Computed properties of Ag5Au3Sb4 (Pmm2)

Ag5Au3Sb4 was built from Ag5In3Sb4 (Pmm2; itself made from Ag3In by substitution) by replacing In by Au.

PBEsol: plane-wave DFT (VASP), gave the structure

Computing times, on virtual CPUs of a shared server
Method | k-points | One run
PBEsol (VASP) | 7×7×2 | 2.5 min on 2 CPUs
One run is the wall time to compute the 12-atom cell from scratch, at fixed geometry with those k-points, plus any analysis of its bands, orbitals and charges, which differs between methods.

The cell's proportions changed by 26% as it relaxed. A machine-learned potential finds that this structure, once disturbed, distorts and gains at least 41 meV per atom. The density of states is a broadened average over interpolated bands, and can be 20% or more from the value at the Fermi level itself.

The crystal is orthorhombic (Pmm2). Its primitive cell in extended XYZ format, in Å:
12
Lattice="0 0 4.3173 0 -4.1064 0 13.3188 0 0" pbc="T T T"
Ag 13.184 -2.053 2.159
Ag 1.999 0 2.159
Ag 6.771 0 2.159
Ag 11.222 -2.053 0
Ag 11.237 0 2.159
Au 13.193 0 0
Au 4.401 0 0
Au 9.077 0 0
Sb 1.855 -2.053 0
Sb 6.76 -2.053 0
Sb 4.353 -2.053 2.159
Sb 9.181 -2.053 2.159

In PBEsol it is unstable against its elements.

Method | Formation energy (eV/atom) | Volume per atom (Å³) | Density of states within 0.4 eV of E_F (states/eV per atom)
PBEsol | 0.054 | 19.68 | 0.36

It has no band gap in PBEsol. The machine-learned potential PET-MAD-S 1.6 has no result, as it relaxes the crystal to another structure.